Relaxed structures: Li2ScInO4

Films of Li2ScInO4 with (100) faces were cut to different thicknesses. Each has the bulk's composition, and bare surfaces. The in-plane lattice was held at the bulk's, and all atoms relaxed.

The (100) surface of Li2ScInO4 (I-4m2), 4.2 Å film, relaxed in PBEsol:
16
Lattice="4.2439 0 0 0 9.3001 0 0 0 15.1219" pbc="T T F"
O 0 8.996 6.363
In 2.122 0.047 6.482
O 2.122 2.215 6.546
Li 0 2.683 6.542
Li 2.122 4.459 6.544
O 0 4.795 6.488
O 2.122 7.154 6.465
Sc 0 6.852 6.589
Sc 2.122 2.202 8.532
O 2.122 0.145 8.634
In 0 4.697 8.64
O 0 6.865 8.576
Li 2.122 7.333 8.58
Li 0 9.109 8.578
O 0 2.504 8.657
O 2.122 4.345 8.759

The (100) surface of Li2ScInO4 (I-4m2), 6.4 Å film, relaxed in PBEsol:
24
Lattice="4.2439 0 0 0 9.3001 0 0 0 17.2438" pbc="T T F"
O 0 9.045 6.32
In 2.122 0.077 6.436
O 2.122 2.18 6.519
Li 2.122 4.386 6.534
O 0 4.888 6.514
O 2.122 7.207 6.492
Li 0 2.433 6.555
Sc 0 6.912 6.608
Li 0 0.019 8.622
O 2.122 0.113 8.622
Sc 2.122 2.251 8.622
O 0 2.369 8.622
O 2.122 4.342 8.622
In 0 4.62 8.622
O 0 6.991 8.622
Li 2.122 7.341 8.622
Sc 0 6.912 10.636
O 2.122 2.18 10.725
Li 0 2.433 10.688
Li 2.122 4.386 10.71
O 0 4.888 10.73
In 2.122 0.077 10.807
O 2.122 7.207 10.752
O 0 9.045 10.924

The (100) surface of Li2ScInO4 (I-4m2), 8.5 Å film, relaxed in PBEsol:
32
Lattice="4.2439 0 0 0 9.3001 0 0 0 19.3657" pbc="T T F"
O 0 9.045 6.344
O 0 4.867 6.444
In 2.122 0.066 6.473
O 2.122 2.181 6.546
Li 0 2.456 6.549
Li 2.122 4.409 6.482
O 2.122 7.201 6.485
Sc 0 6.905 6.595
Sc 2.122 2.282 8.612
O 0 2.413 8.639
O 2.122 4.383 8.606
In 0 4.646 8.562
O 0 6.898 8.597
Li 2.122 7.202 8.63
O 2.122 0.149 8.652
Li 0 9.297 8.681
Li 0 2.552 10.736
Li 2.122 4.647 10.685
O 0 4.799 10.714
O 2.122 7.063 10.726
O 2.122 2.248 10.769
Sc 0 6.932 10.754
O 0 9.033 10.76
In 2.122 9.296 10.803
Sc 2.122 2.255 12.771
O 0 6.831 12.82
Li 2.122 7.106 12.817
O 2.122 0.217 12.922
O 0 2.551 12.881
In 0 4.716 12.892
Li 0 9.059 12.884
O 2.122 4.395 13.022

The (100) surface of Li2ScInO4 (I-4m2), 10.6 Å film, relaxed in PBEsol:
40
Lattice="4.2439 0 0 0 9.3001 0 0 0 21.4876" pbc="T T F"
O 0 9.02 6.321
In 2.122 0.071 6.435
O 2.122 2.189 6.532
Li 0 2.528 6.54
Li 2.122 4.42 6.515
O 0 4.851 6.487
O 2.122 7.186 6.492
Sc 0 6.892 6.61
Li 0 0.017 8.611
O 2.122 0.132 8.597
Sc 2.122 2.279 8.612
O 0 2.401 8.635
O 2.122 4.378 8.635
In 0 4.633 8.613
O 0 6.912 8.62
Li 2.122 7.223 8.613
In 2.122 0.008 10.744
O 2.122 2.172 10.744
Li 0 2.26 10.744
Li 2.122 4.612 10.744
O 0 4.89 10.744
Sc 0 6.982 10.744
O 2.122 7.116 10.744
O 0 9.102 10.744
Li 0 0.017 12.877
O 2.122 0.132 12.89
Sc 2.122 2.279 12.875
O 0 2.401 12.853
O 2.122 4.378 12.853
In 0 4.633 12.875
O 0 6.912 12.868
Li 2.122 7.223 12.875
Li 0 2.528 14.948
Sc 0 6.892 14.877
O 2.122 2.189 14.956
Li 2.122 4.42 14.973
O 0 4.851 15
O 2.122 7.186 14.996
In 2.122 0.071 15.053
O 0 9.02 15.167
